Trigonal Ga6AlAs3Sb4 from first principles

The starting structure is that of GaSb (F-43m), with 3/7 of the Sb replaced by As and 1/7 of the Ga replaced by Al in one ordered arrangement.

How was it computed?
The geometry is from PBE (VASP, 520 eV cutoff) under symmetry constraints. Values from the machine-learned potential PET-OMat-S follow a separate relaxation.

Computing times, on virtual CPUs of a shared server
Method | k-points | One run
PBE (VASP) | 8×8×8 | 3.1 min on 16 CPUs
r2SCAN (VASP) | 8×8×8 | 23 min on 16 CPUs
PET-OMat-S | n/a | under 1 s on 1 CPU
One run is the wall time to compute the 14-atom cell from scratch, at fixed geometry with those k-points, plus any analysis of its bands, orbitals and charges, which differs between methods.

The density of states is a broadened average over interpolated bands, and can be 20% or more from the value at the Fermi level itself.

Where are the atoms?
The crystal is trigonal (R3m). Its primitive cell in POSCAR format:
Ga6AlAs3Sb4
1.0
-4.2656 0 0
2.1328 -3.6941 0
2.1328 1.2314 24.348
Al Ga As Sb
1 6 3 4
Direct
0.7191 0.8596 0.5787
0.9969 0.9984 0.9953
0.5746 0.2873 0.8618
0.1415 0.5707 0.7122
0.2858 0.1429 0.4288
0.8525 0.4262 0.2787
0.4301 0.7151 0.1452
0.6427 0.3214 0.9641
0.7872 0.8936 0.6807
0.4984 0.7492 0.2476
0.2151 0.6075 0.8226
0.3592 0.1796 0.5388
0.9263 0.4631 0.3894
0.0706 0.0353 0.1059

What is known of its stability?
At 0 K, PET-OMat-S finds no imaginary vibration in a supercell of 56 atoms.

What does the calculation predict?
Property | PBE | PET-OMat-S
Formation energy (eV/atom) | −0.214 | −0.199
Volume per atom (Å³) | 27.40 | 27.39
Bulk modulus (GPa) | n/a | 50
Density of states within 0.4 eV of E_F (states/eV per atom) | 0.05 | n/a

It has no band gap in PBE.